Relaxed structures: MnRhNiGa

In MnRhNiGa, every Ga atom was replaced by Al, Zn or In. Each began in the structure of MnRhNiGa, and the atoms and the lattice relaxed within its symmetry.

MnRhNiGa (Pmmm), spin-polarized, relaxed in LDA (our DFT code):
{"group": "Pmmm", "cell": {"a": 3.284, "b": 3.817, "c": 3.912}, "sites": [["Ga", "1g", 0, 0.5, 0.5], ["Mn", "1a", 0, 0, 0], ["Ni", "1f", 0.5, 0.5, 0], ["Rh", "1d", 0.5, 0, 0.5]]}

MnRhNiGa (Pmmm), spin-polarized, relaxed in r2SCAN (our DFT code):
{"group": "Pmmm", "cell": {"a": 3.244, "b": 3.954, "c": 4.062}, "sites": [["Ga", "1g", 0, 0.5, 0.5], ["Mn", "1a", 0, 0, 0], ["Ni", "1f", 0.5, 0.5, 0], ["Rh", "1d", 0.5, 0, 0.5]]}

MnRhNiAl (Pmmm), spin-polarized, relaxed in LDA (our DFT code):
{"group": "Pmmm", "cell": {"a": 3.145, "b": 3.896, "c": 3.988}, "sites": [["Al", "1g", 0, 0.5, 0.5], ["Mn", "1a", 0, 0, 0], ["Ni", "1f", 0.5, 0.5, 0], ["Rh", "1d", 0.5, 0, 0.5]]}

MnRhNiAl (Pmmm), spin-polarized, relaxed in r2SCAN (our DFT code):
{"group": "Pmmm", "cell": {"a": 3.055, "b": 4.056, "c": 4.174}, "sites": [["Al", "1g", 0, 0.5, 0.5], ["Mn", "1a", 0, 0, 0], ["Ni", "1f", 0.5, 0.5, 0], ["Rh", "1d", 0.5, 0, 0.5]]}

MnRhNiZn (Pmmm), spin-polarized, relaxed in LDA (our DFT code):
{"group": "Pmmm", "cell": {"a": 3.028, "b": 3.975, "c": 4.001}, "sites": [["Mn", "1a", 0, 0, 0], ["Ni", "1f", 0.5, 0.5, 0], ["Rh", "1d", 0.5, 0, 0.5], ["Zn", "1g", 0, 0.5, 0.5]]}

MnRhNiZn (Pmmm), spin-polarized, relaxed in r2SCAN (our DFT code):
{"group": "Pmmm", "cell": {"a": 3.041, "b": 4.092, "c": 4.133}, "sites": [["Mn", "1a", 0, 0, 0], ["Ni", "1f", 0.5, 0.5, 0], ["Rh", "1d", 0.5, 0, 0.5], ["Zn", "1g", 0, 0.5, 0.5]]}

MnRhNiIn (Pmmm), spin-polarized, relaxed in LDA (our DFT code):
{"group": "Pmmm", "cell": {"a": 3.428, "b": 3.974, "c": 4.03}, "sites": [["In", "1g", 0, 0.5, 0.5], ["Mn", "1a", 0, 0, 0], ["Ni", "1d", 0.5, 0, 0.5], ["Rh", "1f", 0.5, 0.5, 0]]}

MnRhNiIn (Pmmm), spin-polarized, relaxed in r2SCAN (our DFT code):
{"group": "Pmmm", "cell": {"a": 3.382, "b": 4.148, "c": 4.174}, "sites": [["In", "1g", 0, 0.5, 0.5], ["Mn", "1a", 0, 0, 0], ["Ni", "1d", 0.5, 0, 0.5], ["Rh", "1f", 0.5, 0.5, 0]]}

MnRhNiAl (Pmmm), held on the lattice of MnRhNiGa, spin-polarized, relaxed in PBEsol (VASP):
{"group": "Pmmm", "cell": {"a": 3.296, "b": 3.876, "c": 3.974}, "sites": [["Al", "1g", 0, 0.5, 0.5], ["Mn", "1a", 0, 0, 0], ["Ni", "1f", 0.5, 0.5, 0], ["Rh", "1d", 0.5, 0, 0.5]]}

MnRhNiAl (Pmmm), held on the lattice of MnRhNiGa, spin-polarized, relaxed in LDA (our DFT code):
{"group": "Pmmm", "cell": {"a": 3.284, "b": 3.817, "c": 3.912}, "sites": [["Al", "1g", 0, 0.5, 0.5], ["Mn", "1a", 0, 0, 0], ["Ni", "1f", 0.5, 0.5, 0], ["Rh", "1d", 0.5, 0, 0.5]]}

MnRhNiAl (Pmmm), held on the lattice of MnRhNiGa, spin-polarized, relaxed in r2SCAN (our DFT code):
{"group": "Pmmm", "cell": {"a": 3.244, "b": 3.953, "c": 4.062}, "sites": [["Al", "1g", 0, 0.5, 0.5], ["Mn", "1a", 0, 0, 0], ["Ni", "1f", 0.5, 0.5, 0], ["Rh", "1d", 0.5, 0, 0.5]]}
